Relaxed structures: C7H5Br2NO2

A uniaxial stress strained C7H5Br2NO2 along [001]. Positive strain is tensile. The atoms and the rest of the lattice relaxed, so that the only stress is the imposed one.

C7H5Br2NO2 (P-1), relaxed in r2SCAN+D3(BJ):
{"group": "P-1", "cell": {"a": 4.286, "b": 8.678, "c": 11.721, "alpha": 74.31, "beta": 80.57, "gamma": 79.27}, "sites": [["Br", "2i", 0.1158, 0.7185, 0.0941], ["Br", "2i", 0.3811, 0.0348, 0.182], ["C", "2i", 0.2183, 0.6371, 0.5593], ["C", "2i", 0.2824, 0.3758, 0.1534], ["C", "2i", 0.3087, 0.5167, 0.1835], ["C", "2i", 0.3945, 0.636, 0.6548], ["C", "2i", 0.4157, 0.2282, 0.2212], ["C", "2i", 0.4254, 0.781, 0.6819], ["C", "2i", 0.4691, 0.5128, 0.2775], ["H", "2i", 0.1583, 0.3793, 0.0793], ["H", "2i", 0.1691, 0.1363, 0.6257], ["H", "2i", 0.1938, 0.5214, 0.545], ["H", "2i", 0.2, 0.9049, 0.5526], ["H", "2i", 0.4921, 0.6235, 0.2991], ["N", "2i", 0.0885, 0.7714, 0.4957], ["O", "2i", 0.0772, 0.2474, 0.5896], ["O", "2i", 0.3058, 0.9252, 0.6161]]}

C7H5Br2NO2 (P-1), relaxed in rVV10:
{"group": "P-1", "cell": {"a": 4.278, "b": 8.627, "c": 11.728, "alpha": 74.36, "beta": 80.45, "gamma": 79.68}, "sites": [["Br", "2i", 0.1089, 0.7238, 0.0909], ["Br", "2i", 0.3761, 0.0311, 0.1767], ["C", "2i", 0.2219, 0.6351, 0.5611], ["C", "2i", 0.2812, 0.3766, 0.149], ["C", "2i", 0.307, 0.5189, 0.1799], ["C", "2i", 0.3962, 0.635, 0.6575], ["C", "2i", 0.4136, 0.2276, 0.217], ["C", "2i", 0.4285, 0.7814, 0.6853], ["C", "2i", 0.4672, 0.5152, 0.2745], ["H", "2i", 0.1574, 0.38, 0.0742], ["H", "2i", 0.1663, 0.1385, 0.6273], ["H", "2i", 0.1981, 0.5175, 0.547], ["H", "2i", 0.2057, 0.9086, 0.5536], ["H", "2i", 0.489, 0.6271, 0.2968], ["N", "2i", 0.0926, 0.7705, 0.4963], ["O", "2i", 0.0716, 0.251, 0.591], ["O", "2i", 0.3108, 0.9284, 0.6185]]}

C7H5Br2NO2 (P-1), relaxed in HSE06+D3(BJ):
{"group": "P-1", "cell": {"a": 4.32, "b": 8.647, "c": 11.854, "alpha": 74.22, "beta": 81.6, "gamma": 79.38}, "sites": [["Br", "2i", 0.1173, 0.7175, 0.0914], ["Br", "2i", 0.3872, 0.0339, 0.1806], ["C", "2i", 0.219, 0.6355, 0.5629], ["C", "2i", 0.286, 0.3747, 0.1514], ["C", "2i", 0.3103, 0.5165, 0.1804], ["C", "2i", 0.3927, 0.6356, 0.6585], ["C", "2i", 0.4201, 0.227, 0.219], ["C", "2i", 0.4216, 0.7812, 0.6848], ["C", "2i", 0.4706, 0.5128, 0.2737], ["H", "2i", 0.1613, 0.138, 0.623], ["H", "2i", 0.1624, 0.3775, 0.0778], ["H", "2i", 0.1963, 0.519, 0.5492], ["H", "2i", 0.1982, 0.9039, 0.5558], ["H", "2i", 0.4917, 0.6241, 0.295], ["N", "2i", 0.0918, 0.769, 0.4984], ["O", "2i", 0.0683, 0.2488, 0.5868], ["O", "2i", 0.3009, 0.925, 0.619]]}

C7H5Br2NO2 (P-1), -3% uniaxial strain along [001], relaxed in r2SCAN+D3(BJ):
{"group": "P-1", "cell": {"a": 4.42, "b": 8.677, "c": 11.349, "alpha": 74.33, "beta": 79.68, "gamma": 78.66}, "sites": [["Br", "2i", 0.1055, 0.7194, 0.0956], ["Br", "2i", 0.3812, 0.0352, 0.1807], ["C", "2i", 0.2134, 0.6361, 0.5602], ["C", "2i", 0.2772, 0.3765, 0.1532], ["C", "2i", 0.3035, 0.5175, 0.1837], ["C", "2i", 0.3916, 0.6351, 0.6555], ["C", "2i", 0.4147, 0.2289, 0.2204], ["C", "2i", 0.4223, 0.7802, 0.6829], ["C", "2i", 0.4679, 0.5137, 0.2774], ["H", "2i", 0.1505, 0.38, 0.0792], ["H", "2i", 0.1749, 0.1366, 0.6253], ["H", "2i", 0.1905, 0.5203, 0.5456], ["H", "2i", 0.1911, 0.9039, 0.5538], ["H", "2i", 0.4908, 0.6245, 0.2991], ["N", "2i", 0.0812, 0.7706, 0.4968], ["O", "2i", 0.085, 0.248, 0.5887], ["O", "2i", 0.2989, 0.9245, 0.6173]]}

C7H5Br2NO2 (P-1), -3% uniaxial strain along [001], relaxed in rVV10:
{"group": "P-1", "cell": {"a": 4.412, "b": 8.629, "c": 11.377, "alpha": 74.33, "beta": 79.52, "gamma": 79.1}, "sites": [["Br", "2i", 0.0985, 0.7247, 0.093], ["Br", "2i", 0.3754, 0.0318, 0.1757], ["C", "2i", 0.2171, 0.6341, 0.5621], ["C", "2i", 0.2755, 0.3774, 0.1492], ["C", "2i", 0.3015, 0.5197, 0.1805], ["C", "2i", 0.3939, 0.6341, 0.6581], ["C", "2i", 0.4122, 0.2284, 0.2165], ["C", "2i", 0.4259, 0.7806, 0.6861], ["C", "2i", 0.4658, 0.5161, 0.2746], ["H", "2i", 0.149, 0.3807, 0.0747], ["H", "2i", 0.1723, 0.1389, 0.6265], ["H", "2i", 0.194, 0.5165, 0.5479], ["H", "2i", 0.1973, 0.9076, 0.5549], ["H", "2i", 0.4879, 0.6281, 0.2969], ["N", "2i", 0.0855, 0.7697, 0.4976], ["O", "2i", 0.0801, 0.2517, 0.5895], ["O", "2i", 0.3042, 0.9275, 0.6197]]}

C7H5Br2NO2 (P-1), -3% uniaxial strain along [001], relaxed in HSE06+D3(BJ):
{"group": "P-1", "cell": {"a": 4.445, "b": 8.652, "c": 11.509, "alpha": 74.27, "beta": 80.7, "gamma": 78.87}, "sites": [["Br", "2i", 0.1086, 0.7174, 0.0935], ["Br", "2i", 0.3873, 0.0341, 0.1798], ["C", "2i", 0.2142, 0.6349, 0.5632], ["C", "2i", 0.2816, 0.3748, 0.1519], ["C", "2i", 0.306, 0.5167, 0.1812], ["C", "2i", 0.3901, 0.6351, 0.6587], ["C", "2i", 0.4188, 0.7808, 0.6852], ["C", "2i", 0.4194, 0.2274, 0.2188], ["C", "2i", 0.4699, 0.5131, 0.2742], ["H", "2i", 0.1556, 0.3775, 0.0784], ["H", "2i", 0.168, 0.1382, 0.6226], ["H", "2i", 0.1901, 0.9032, 0.5567], ["H", "2i", 0.1923, 0.5183, 0.5494], ["H", "2i", 0.4914, 0.6244, 0.2955], ["N", "2i", 0.0845, 0.7684, 0.4991], ["O", "2i", 0.0767, 0.2492, 0.5861], ["O", "2i", 0.2948, 0.9244, 0.6198]]}

C7H5Br2NO2 (P-1), -1.5% uniaxial strain along [001], relaxed in r2SCAN+D3(BJ):
{"group": "P-1", "cell": {"a": 4.358, "b": 8.676, "c": 11.523, "alpha": 74.28, "beta": 80.07, "gamma": 78.99}, "sites": [["Br", "2i", 0.1095, 0.7189, 0.0952], ["Br", "2i", 0.3813, 0.035, 0.1813], ["C", "2i", 0.2158, 0.6366, 0.5597], ["C", "2i", 0.2791, 0.3761, 0.1534], ["C", "2i", 0.3052, 0.5171, 0.1838], ["C", "2i", 0.3932, 0.6356, 0.6551], ["C", "2i", 0.415, 0.2285, 0.2208], ["C", "2i", 0.4238, 0.7807, 0.6824], ["C", "2i", 0.4678, 0.5132, 0.2777], ["H", "2i", 0.1536, 0.3797, 0.0794], ["H", "2i", 0.1724, 0.1366, 0.6255], ["H", "2i", 0.1924, 0.5209, 0.5452], ["H", "2i", 0.195, 0.9045, 0.5532], ["H", "2i", 0.4905, 0.6239, 0.2994], ["N", "2i", 0.0844, 0.771, 0.4962], ["O", "2i", 0.0817, 0.2478, 0.5891], ["O", "2i", 0.3018, 0.9249, 0.6168]]}

C7H5Br2NO2 (P-1), -1.5% uniaxial strain along [001], relaxed in rVV10:
{"group": "P-1", "cell": {"a": 4.345, "b": 8.628, "c": 11.551, "alpha": 74.35, "beta": 79.92, "gamma": 79.35}, "sites": [["Br", "2i", 0.1032, 0.7244, 0.092], ["Br", "2i", 0.3749, 0.0316, 0.1762], ["C", "2i", 0.2195, 0.6345, 0.5617], ["C", "2i", 0.2777, 0.3771, 0.1492], ["C", "2i", 0.3037, 0.5194, 0.1803], ["C", "2i", 0.3955, 0.6345, 0.6578], ["C", "2i", 0.4122, 0.2281, 0.2168], ["C", "2i", 0.4279, 0.781, 0.6856], ["C", "2i", 0.4661, 0.5157, 0.2746], ["H", "2i", 0.1525, 0.3805, 0.0746], ["H", "2i", 0.1695, 0.1388, 0.6266], ["H", "2i", 0.1956, 0.517, 0.5478], ["H", "2i", 0.2023, 0.9082, 0.5542], ["H", "2i", 0.4882, 0.6277, 0.2968], ["N", "2i", 0.0893, 0.7701, 0.497], ["O", "2i", 0.0762, 0.2515, 0.5899], ["O", "2i", 0.3083, 0.928, 0.619]]}

C7H5Br2NO2 (P-1), -1.5% uniaxial strain along [001], relaxed in HSE06+D3(BJ):
{"group": "P-1", "cell": {"a": 4.382, "b": 8.65, "c": 11.686, "alpha": 74.23, "beta": 81.13, "gamma": 79.14}, "sites": [["Br", "2i", 0.1124, 0.7173, 0.0926], ["Br", "2i", 0.3875, 0.0339, 0.1803], ["C", "2i", 0.2167, 0.6353, 0.5629], ["C", "2i", 0.2836, 0.3746, 0.1518], ["C", "2i", 0.3078, 0.5165, 0.181], ["C", "2i", 0.3915, 0.6355, 0.6585], ["C", "2i", 0.4198, 0.2271, 0.2191], ["C", "2i", 0.4201, 0.7811, 0.6849], ["C", "2i", 0.4699, 0.5128, 0.2741], ["H", "2i", 0.1587, 0.3774, 0.0783], ["H", "2i", 0.1649, 0.1381, 0.6228], ["H", "2i", 0.194, 0.9036, 0.5562], ["H", "2i", 0.1944, 0.5187, 0.5493], ["H", "2i", 0.4911, 0.6242, 0.2954], ["N", "2i", 0.0881, 0.7687, 0.4987], ["O", "2i", 0.0726, 0.249, 0.5865], ["O", "2i", 0.2976, 0.9247, 0.6193]]}

C7H5Br2NO2 (P-1), +1.5% uniaxial strain along [001], relaxed in r2SCAN+D3(BJ):
{"group": "P-1", "cell": {"a": 4.241, "b": 8.676, "c": 11.872, "alpha": 74.25, "beta": 80.95, "gamma": 79.45}, "sites": [["Br", "2i", 0.1206, 0.7183, 0.0934], ["Br", "2i", 0.382, 0.0344, 0.183], ["C", "2i", 0.2196, 0.6374, 0.5593], ["C", "2i", 0.2851, 0.3755, 0.1536], ["C", "2i", 0.3114, 0.5164, 0.1834], ["C", "2i", 0.3947, 0.6363, 0.6547], ["C", "2i", 0.4169, 0.2278, 0.2216], ["C", "2i", 0.4257, 0.7813, 0.6816], ["C", "2i", 0.4702, 0.5126, 0.2774], ["H", "2i", 0.1622, 0.379, 0.0795], ["H", "2i", 0.1671, 0.1362, 0.6257], ["H", "2i", 0.1953, 0.5217, 0.545], ["H", "2i", 0.2025, 0.9054, 0.5521], ["H", "2i", 0.493, 0.6233, 0.2988], ["N", "2i", 0.0907, 0.7717, 0.4955], ["O", "2i", 0.0741, 0.2472, 0.5898], ["O", "2i", 0.3075, 0.9256, 0.6156]]}

C7H5Br2NO2 (P-1), +1.5% uniaxial strain along [001], relaxed in rVV10:
{"group": "P-1", "cell": {"a": 4.223, "b": 8.617, "c": 11.901, "alpha": 74.26, "beta": 80.93, "gamma": 79.73}, "sites": [["Br", "2i", 0.1137, 0.7254, 0.0886], ["Br", "2i", 0.3734, 0.0312, 0.178], ["C", "2i", 0.2246, 0.6346, 0.5616], ["C", "2i", 0.2826, 0.3774, 0.1486], ["C", "2i", 0.3091, 0.5199, 0.1788], ["C", "2i", 0.398, 0.6344, 0.6579], ["C", "2i", 0.4125, 0.228, 0.2173], ["C", "2i", 0.4313, 0.7812, 0.685], ["C", "2i", 0.4678, 0.5162, 0.2734], ["H", "2i", 0.1599, 0.3808, 0.0739], ["H", "2i", 0.163, 0.1383, 0.6269], ["H", "2i", 0.1997, 0.5169, 0.548], ["H", "2i", 0.2121, 0.9089, 0.5529], ["H", "2i", 0.49, 0.6283, 0.2952], ["N", "2i", 0.0969, 0.7704, 0.4964], ["O", "2i", 0.0668, 0.251, 0.5908], ["O", "2i", 0.3162, 0.9285, 0.6177]]}

C7H5Br2NO2 (P-1), +1.5% uniaxial strain along [001], relaxed in HSE06+D3(BJ):
{"group": "P-1", "cell": {"a": 4.259, "b": 8.644, "c": 12.044, "alpha": 74.09, "beta": 82.16, "gamma": 79.63}, "sites": [["Br", "2i", 0.1218, 0.7176, 0.0897], ["Br", "2i", 0.3883, 0.0335, 0.1814], ["C", "2i", 0.2218, 0.6357, 0.563], ["C", "2i", 0.2889, 0.3746, 0.151], ["C", "2i", 0.3129, 0.5165, 0.1795], ["C", "2i", 0.3934, 0.6357, 0.6589], ["C", "2i", 0.4215, 0.2268, 0.2191], ["C", "2i", 0.422, 0.7815, 0.6848], ["C", "2i", 0.4714, 0.5128, 0.2729], ["H", "2i", 0.1569, 0.1379, 0.6234], ["H", "2i", 0.1663, 0.3774, 0.0775], ["H", "2i", 0.1995, 0.519, 0.5494], ["H", "2i", 0.2015, 0.9045, 0.5555], ["H", "2i", 0.492, 0.6242, 0.294], ["N", "2i", 0.0956, 0.7692, 0.4982], ["O", "2i", 0.0621, 0.2487, 0.5873], ["O", "2i", 0.3029, 0.9254, 0.6187]]}

C7H5Br2NO2 (P-1), +3% uniaxial strain along [001], relaxed in r2SCAN+D3(BJ):
{"group": "P-1", "cell": {"a": 4.188, "b": 8.671, "c": 12.047, "alpha": 74.12, "beta": 81.45, "gamma": 79.65}, "sites": [["Br", "2i", 0.1254, 0.7189, 0.0918], ["Br", "2i", 0.382, 0.0342, 0.184], ["C", "2i", 0.2219, 0.6373, 0.5596], ["C", "2i", 0.2879, 0.3757, 0.1533], ["C", "2i", 0.3142, 0.5168, 0.1825], ["C", "2i", 0.3954, 0.6362, 0.6551], ["C", "2i", 0.4177, 0.2278, 0.2218], ["C", "2i", 0.4265, 0.7814, 0.6815], ["C", "2i", 0.4713, 0.5129, 0.2765], ["H", "2i", 0.1635, 0.1361, 0.6257], ["H", "2i", 0.1661, 0.3792, 0.0793], ["H", "2i", 0.1975, 0.5215, 0.5455], ["H", "2i", 0.2061, 0.9057, 0.5519], ["H", "2i", 0.4939, 0.6237, 0.2976], ["N", "2i", 0.0941, 0.7718, 0.4955], ["O", "2i", 0.0691, 0.2472, 0.59], ["O", "2i", 0.3103, 0.9259, 0.6153]]}

C7H5Br2NO2 (P-1), +3% uniaxial strain along [001], relaxed in rVV10:
{"group": "P-1", "cell": {"a": 4.165, "b": 8.609, "c": 12.077, "alpha": 74.17, "beta": 81.49, "gamma": 79.85}, "sites": [["Br", "2i", 0.1188, 0.7265, 0.0863], ["Br", "2i", 0.3726, 0.0311, 0.1789], ["C", "2i", 0.2271, 0.6343, 0.5621], ["C", "2i", 0.2851, 0.3778, 0.148], ["C", "2i", 0.3118, 0.5207, 0.1776], ["C", "2i", 0.3991, 0.634, 0.6585], ["C", "2i", 0.4127, 0.2281, 0.2174], ["C", "2i", 0.4328, 0.781, 0.685], ["C", "2i", 0.4688, 0.5169, 0.2722], ["H", "2i", 0.1592, 0.1381, 0.6269], ["H", "2i", 0.1636, 0.3812, 0.0734], ["H", "2i", 0.202, 0.5164, 0.5488], ["H", "2i", 0.2167, 0.9091, 0.5525], ["H", "2i", 0.4909, 0.6292, 0.2936], ["N", "2i", 0.1009, 0.7704, 0.4964], ["O", "2i", 0.0612, 0.251, 0.591], ["O", "2i", 0.3201, 0.9287, 0.6172]]}

C7H5Br2NO2 (P-1), +3% uniaxial strain along [001], relaxed in HSE06+D3(BJ):
{"group": "P-1", "cell": {"a": 4.202, "b": 8.637, "c": 12.223, "alpha": 73.97, "beta": 82.71, "gamma": 79.79}, "sites": [["Br", "2i", 0.1265, 0.7186, 0.0877], ["Br", "2i", 0.3884, 0.0334, 0.1821], ["C", "2i", 0.2245, 0.6354, 0.5635], ["C", "2i", 0.2916, 0.375, 0.1504], ["C", "2i", 0.3157, 0.5172, 0.1783], ["C", "2i", 0.3942, 0.6354, 0.6595], ["C", "2i", 0.4222, 0.2269, 0.219], ["C", "2i", 0.4229, 0.7814, 0.6849], ["C", "2i", 0.4724, 0.5134, 0.2718], ["H", "2i", 0.1525, 0.1378, 0.6234], ["H", "2i", 0.1702, 0.3778, 0.0769], ["H", "2i", 0.2025, 0.5186, 0.55], ["H", "2i", 0.2052, 0.9047, 0.5554], ["H", "2i", 0.4927, 0.625, 0.2926], ["N", "2i", 0.0994, 0.7692, 0.4984], ["O", "2i", 0.056, 0.2487, 0.5875], ["O", "2i", 0.3056, 0.9256, 0.6184]]}

C7H5Br2NO2 (P-1), +3% uniaxial strain along [001], other dimensions held, relaxed in r2SCAN+D3(BJ):
{"group": "P-1", "cell": {"a": 4.291, "b": 8.703, "c": 12.051, "alpha": 74.05, "beta": 80.27, "gamma": 79.08}, "sites": [["Br", "2i", 0.1278, 0.7135, 0.0949], ["Br", "2i", 0.3943, 0.0304, 0.1875], ["C", "2i", 0.2206, 0.6371, 0.5623], ["C", "2i", 0.2928, 0.3711, 0.1567], ["C", "2i", 0.3165, 0.5127, 0.1847], ["C", "2i", 0.3926, 0.6376, 0.6556], ["C", "2i", 0.4206, 0.7833, 0.6809], ["C", "2i", 0.4247, 0.2244, 0.2244], ["C", "2i", 0.4723, 0.5103, 0.2767], ["H", "2i", 0.1605, 0.1391, 0.6208], ["H", "2i", 0.1723, 0.3736, 0.0842], ["H", "2i", 0.197, 0.5211, 0.5493], ["H", "2i", 0.1994, 0.9052, 0.5534], ["H", "2i", 0.4926, 0.6214, 0.2969], ["N", "2i", 0.0928, 0.7706, 0.4987], ["O", "2i", 0.0688, 0.2497, 0.5845], ["O", "2i", 0.302, 0.9267, 0.6153]]}

C7H5Br2NO2 (P-1), +3% uniaxial strain along [001], other dimensions held, relaxed in rVV10:
{"group": "P-1", "cell": {"a": 4.282, "b": 8.645, "c": 12.081, "alpha": 73.9, "beta": 80.17, "gamma": 79.56}, "sites": [["Br", "2i", 0.12, 0.7197, 0.0902], ["Br", "2i", 0.389, 0.0267, 0.1817], ["C", "2i", 0.2266, 0.6344, 0.565], ["C", "2i", 0.2907, 0.3722, 0.1516], ["C", "2i", 0.3134, 0.5154, 0.1802], ["C", "2i", 0.3963, 0.6362, 0.6591], ["C", "2i", 0.4218, 0.2239, 0.2198], ["C", "2i", 0.4249, 0.7836, 0.6847], ["C", "2i", 0.4685, 0.5132, 0.2728], ["H", "2i", 0.1547, 0.1421, 0.6219], ["H", "2i", 0.1709, 0.3745, 0.0785], ["H", "2i", 0.2042, 0.5164, 0.5524], ["H", "2i", 0.2065, 0.9089, 0.5549], ["H", "2i", 0.4867, 0.6258, 0.2935], ["N", "2i", 0.0992, 0.7691, 0.5001], ["O", "2i", 0.0599, 0.2541, 0.5851], ["O", "2i", 0.3078, 0.93, 0.6181]]}

C7H5Br2NO2 (P-1), +3% uniaxial strain along [001], other dimensions held, relaxed in HSE06+D3(BJ):
{"group": "P-1", "cell": {"a": 4.323, "b": 8.667, "c": 12.223, "alpha": 73.77, "beta": 81.29, "gamma": 79.13}, "sites": [["Br", "2i", 0.1271, 0.7144, 0.0918], ["Br", "2i", 0.402, 0.0306, 0.1863], ["C", "2i", 0.2239, 0.6344, 0.5659], ["C", "2i", 0.2963, 0.3715, 0.1549], ["C", "2i", 0.3167, 0.5142, 0.1816], ["C", "2i", 0.3926, 0.636, 0.6594], ["C", "2i", 0.4172, 0.7825, 0.6837], ["C", "2i", 0.4295, 0.2244, 0.2224], ["C", "2i", 0.4715, 0.5118, 0.2729], ["H", "2i", 0.1498, 0.141, 0.6181], ["H", "2i", 0.1767, 0.3733, 0.0829], ["H", "2i", 0.1984, 0.9037, 0.5567], ["H", "2i", 0.2028, 0.5174, 0.5536], ["H", "2i", 0.4888, 0.6237, 0.2927], ["N", "2i", 0.0981, 0.7674, 0.5016], ["O", "2i", 0.0562, 0.2515, 0.5817], ["O", "2i", 0.297, 0.9258, 0.6182]]}
